Computed properties of Li2InAsI6 (R-3)

Li2InAsI6 was modelled from Li2TlAsI6 (R-3) by replacing Tl by In.

Method
GPAW relaxed the cell in PBEsol, with GPAW's PBE PAW data sets, plane waves to 550 eV, Gaussian smearing of 0.02 eV. A copy was also relaxed with the hybrid HSE06 (VASP) and the machine-learned potential MACE-MPA-0.

Computing times, on virtual CPUs of a shared Intel Xeon server
Method | k-points | One run
PBEsol (GPAW) | 4×4×4 | 2 min on 2 CPUs
PBE0 (VASP) | 2×2×2 | not given
HSE06 (VASP) | 2×2×2 | not given
MACE-MPA-0 | n/a | under 1 s on 1 CPU
One run is the wall time to compute the 10-atom cell from scratch, at fixed geometry with those k-points, plus any analysis of its bands, orbitals and charges, which differs between methods. Semilocal runs correct the energies, forces and stresses of PBE0 (VASP) and HSE06 (VASP) for a coarse k-mesh, and a single run's time leaves them out.

Spin-orbit coupling is left out of the properties listed below, though the crystal holds I. The formation energy's elemental references include the I2 molecule. The HSE06 k-mesh is coarse, which can put its gap about 0.05 eV off.

Structure
data_Li2InAsI6
_symmetry_space_group_name_H-M 'R-3'
_symmetry_Int_Tables_number 148
_cell_length_a 7.225
_cell_length_b 7.225
_cell_length_c 23.309
_cell_angle_alpha 90
_cell_angle_beta 90
_cell_angle_gamma 120
loop_
_atom_site_label
_atom_site_fract_x
_atom_site_fract_y
_atom_site_fract_z
Li1 0 0 0.1666
As1 0 0 0.5
I1 0.0084 0.3467 0.0956
In1 0 0 0

Stability
At 0 K, PBEsol finds no imaginary vibration at the zone centre.

Properties
Property | Method and value
Band gap (eV) | PBEsol gives 1.16, HSE06 gives 2.08
Formation energy (eV/atom) | PBEsol gives −0.838, HSE06 gives −0.776, MACE-MPA-0 gives −0.796
Volume per atom (Å³) | PBEsol gives 35.12, HSE06 gives 37.58, MACE-MPA-0 gives 38.44
Bulk modulus (GPa) | PBEsol gives 13, MACE-MPA-0 gives 11
Harmonic-mean electron mass (m_e) | PBEsol gives 0.417, HSE06 gives 0.476
Harmonic-mean hole mass (m_e) | PBEsol gives 0.24, HSE06 gives 0.33

In PBEsol the gap is indirect; the valence edge is mainly I p and In s; the conduction edge is mainly As p and I p. PBE0 typically makes a semiconductor's gap 0.5 eV too wide. The hybrid PBE0 in the program VASP disagrees on the band gap, giving 2.67 eV.